Relaxed structures: Ni2SiO4

In Ni2SiO4, a fraction x of the Si atoms was replaced by Ge. Every composition used one cell of 14 atoms with 2 of these sites, and the atoms and the lattice relaxed.

Ni4SiGeO8 (F-43m), spin-polarized, relaxed in PBE (VASP):
{"group": "F-43m", "cell": {"a": 8.22}, "sites": [["Ge", "4a", 0, 0, 0], ["Ni", "16e", 0.1239, 0.1239, 0.3761], ["O", "16e", 0.1267, 0.1267, 0.1267], ["O", "16e", 0.1322, 0.1322, 0.6322], ["Si", "4d", 0.25, 0.25, 0.75]]}
